Relaxed structures: ZrO2

In ZrO2, every Zr atom was replaced by Ti, Sn or Hf. Each began in the structure of ZrO2, and the atoms and the lattice relaxed within its symmetry.

TiO2 (Fm-3m), unstable to distortion according to a learned potential, relaxed in r2SCAN+rVV10 (VASP):
{"group": "Fm-3m", "cell": {"a": 4.793}, "sites": [["O", "8c", 0.25, 0.25, 0.25], ["Ti", "4a", 0, 0, 0]]}

TiO2 (Fm-3m), held on the lattice of ZrO2, relaxed in r2SCAN+rVV10 (VASP):
{"group": "Fm-3m", "cell": {"a": 5.083}, "sites": [["O", "8c", 0.25, 0.25, 0.25], ["Ti", "4a", 0, 0, 0]]}

TiO2 (Fm-3m), held on the lattice of ZrO2, relaxed in PBE (CP2K):
{"group": "Fm-3m", "cell": {"a": 5.129}, "sites": [["O", "8c", 0.25, 0.25, 0.25], ["Ti", "4a", 0, 0, 0]]}
